Relaxed structures: CdHgSTe

In CdHgSTe, one Cd atom in 8 was replaced by Sb or Bi. All runs used one cell of 32 atoms, in which the atoms and the lattice relaxed.

CdHgSTe (Pmm2), relaxed in PBE (VASP):
{"group": "Pmm2", "cell": {"a": 4.45, "b": 4.473, "c": 6.302}, "sites": [["Cd", "1a", 0, 0, 0.0294], ["Hg", "1d", 0.5, 0.5, 0.473], ["S", "1c", 0.5, 0, 0.2458], ["Te", "1b", 0, 0.5, 0.7518]]}

Sb substituting for Cd in CdHgSTe (Pmm2), 1 in 8, relaxed in PBE (VASP):
{"group": "Fmm2", "cell": {"a": 17.835, "b": 18.196, "c": 12.51}, "sites": [["Cd", "4a", 0, 0, 0.5048], ["Cd", "8b", 0.25, 0.25, 0.0183], ["Cd", "8c", 0, 0.2394, 0.5097], ["Cd", "8d", 0.2499, 0, 0.5156], ["Hg", "16e", 0.123, 0.1252, 0.7362], ["Hg", "16e", 0.127, 0.1282, 0.2368], ["S", "8c", 0, 0.1192, 0.6189], ["S", "8c", 0, 0.1414, 0.1231], ["S", "16e", 0.248, 0.1242, 0.6211], ["Sb", "4a", 0, 0, 0.0448], ["Te", "8d", 0.118, 0, 0.8831], ["Te", "8d", 0.1274, 0, 0.368], ["Te", "16e", 0.1266, 0.2489, 0.8751]]}

Sb substituting for Cd in CdHgSTe (Pmm2), 1 in 8, relaxed in r2SCAN (VASP):
{"group": "Fmm2", "cell": {"a": 17.689, "b": 18.086, "c": 12.254}, "sites": [["Cd", "4a", 0, 0, 0.5034], ["Cd", "8b", 0.25, 0.25, 0.0198], ["Cd", "8c", 0, 0.2369, 0.509], ["Cd", "8d", 0.2495, 0, 0.5136], ["Hg", "16e", 0.1232, 0.1233, 0.7377], ["Hg", "16e", 0.127, 0.1293, 0.2343], ["S", "8c", 0, 0.118, 0.6201], ["S", "8c", 0, 0.1436, 0.1219], ["S", "16e", 0.2471, 0.1238, 0.6206], ["Sb", "4a", 0, 0, 0.0579], ["Te", "8d", 0.1159, 0, 0.8867], ["Te", "8d", 0.1271, 0, 0.3643], ["Te", "16e", 0.1269, 0.2486, 0.8745]]}

Bi substituting for Cd in CdHgSTe (Pmm2), 1 in 8, relaxed in PBE (VASP):
{"group": "Fmm2", "cell": {"a": 17.88, "b": 18.141, "c": 12.608}, "sites": [["Bi", "4a", 0, 0, 0.0367], ["Cd", "4a", 0, 0, 0.5066], ["Cd", "8b", 0.25, 0.25, 0.0173], ["Cd", "8c", 0, 0.2425, 0.5108], ["Cd", "8d", 0.2499, 0, 0.5156], ["Hg", "16e", 0.1234, 0.1263, 0.7332], ["Hg", "16e", 0.1287, 0.1284, 0.2402], ["S", "8c", 0, 0.1208, 0.618], ["S", "8c", 0, 0.1407, 0.1297], ["S", "16e", 0.2489, 0.1245, 0.6208], ["Te", "8d", 0.1227, 0, 0.8757], ["Te", "8d", 0.127, 0, 0.3705], ["Te", "16e", 0.1263, 0.2478, 0.8761]]}

Bi substituting for Cd in CdHgSTe (Pmm2), 1 in 8, relaxed in r2SCAN (VASP):
{"group": "Fmm2", "cell": {"a": 17.724, "b": 18.043, "c": 12.376}, "sites": [["Bi", "4a", 0, 0, 0.0472], ["Cd", "4a", 0, 0, 0.5049], ["Cd", "8b", 0.25, 0.25, 0.0192], ["Cd", "8c", 0, 0.2404, 0.5095], ["Cd", "8d", 0.2498, 0, 0.5144], ["Hg", "16e", 0.1231, 0.125, 0.7339], ["Hg", "16e", 0.1287, 0.1293, 0.2386], ["S", "8c", 0, 0.1196, 0.6179], ["S", "8c", 0, 0.1439, 0.1298], ["S", "16e", 0.2481, 0.124, 0.6205], ["Te", "8d", 0.1204, 0, 0.8787], ["Te", "8d", 0.127, 0, 0.3673], ["Te", "16e", 0.1268, 0.2475, 0.8755]]}
